Crystal record: RuPtAl2 (Pmmm)

RuPtAl2 was derived from IrPtAl2 (Pmmm) by replacing Ir by Ru.

How was it computed?
Structure relaxed by r2SCAN in our DFT code. Relaxed separately: the hybrid HSE06 (our DFT code).

Computing times, on virtual CPUs of a shared AMD EPYC server
Method | k-points | One run
r2SCAN (our DFT code) | 12×10×6 | 35 s on 1 CPU
r2SCAN+SOC (our DFT code) | 12×10×6 | 65 s on 1 CPU
mBEEF (VASP) | 12×10×6 | not given
HSE06 (our DFT code) | 10×8×5 | 40 s on 2 CPUs
PBEsol+DMFT (w2dynamics) | 16×16×8 | not given
One run is the wall time to compute the 4-atom cell from scratch, at fixed geometry with those k-points, plus any analysis of its bands, orbitals and charges, which differs between methods. DMFT's k-points and times are for primitive cells, which can have fewer atoms, and one run covers its bands and all the iterations of its loop.

To within 0.02 Å, the relaxed crystal has the higher symmetry P4/mmm. In a test of crystals so near a higher symmetry, about one in twenty had stopped over 1 meV per atom short of its minimum. The plasma energy is the unscreened one, from the bands' slopes on the Fermi surface, which was sampled on a fine grid of its own, and not on the k-mesh. It is not the plasmon's energy, which is shifted by transitions between bands. Among metals that have been measured, Drude fits to optical data mostly come within 10% of such values for simple and noble metals. They are up to about 40% lower for transition metals and their compounds, and lower still for strongly correlated ones. The mean over directions is a root mean square. Spin-orbit coupling can matter with Pt: in tests on metals with 5d elements, it lowered the plasma energy by 5% typically and 17% at most. The product ρλ of resistivity and mean free path follows from the Fermi surface alone, which was sampled on a fine grid of its own, and not on the k-mesh. It assumes one mean free path λ for all electrons, and gives neither ρ nor λ by itself. The smaller it is, the less resistivity a thin film's or wire's surfaces add. As a guide to real films it is rough: among metals that have been measured, fits to resistivity against thickness match it for some, and are larger for most, at times tenfold. The mean over directions is a harmonic one. Spin-orbit coupling can matter with Pt: in tests on W and Pt, it raised ρλ by 10 to 25%. HSE06 tends to make a metal's bands too wide and its moments too large, so a GGA is often nearer to measurement.

Where are the atoms?
The crystal is orthorhombic, Pmmm (No. 47), with a = 3.037 Å, b = 3.055 Å, c = 5.898 Å. Its sites are Al 2t (1/2, 1/2, 0.234); Ru 1a (0, 0, 0); Pt 1c (0, 0, 1/2).

What does the calculation predict?
Method | Formation energy (eV/atom) | Volume per atom (Å³) | Drude plasma energy (mean over directions), in eV | Resistivity times mean free path, ρλ (mean over directions), in 10⁻¹⁶ Ω m²
r2SCAN | −0.983 | 13.68 | 5.29 | 15.6
HSE06 | −1.128 | 13.58 | n/a | n/a

It has no band gap in r2SCAN, and the states at the Fermi level are mainly Al p, Pt d and Ru d. It has none in HSE06 either. Dynamical mean-field theory (PBEsol+DMFT in w2dynamics; U = 4.7 eV and J = 0.62 eV on Ru d) describes the paramagnet at 600 K. Such results depend on U and J. The paramagnet is a Fermi liquid. It has a mass enhancement of 1.0 and no large unscreened d moment.

What is known of its stability?
At 0 K, PBEsol in our DFT code finds no imaginary vibration in a supercell of 128 atoms.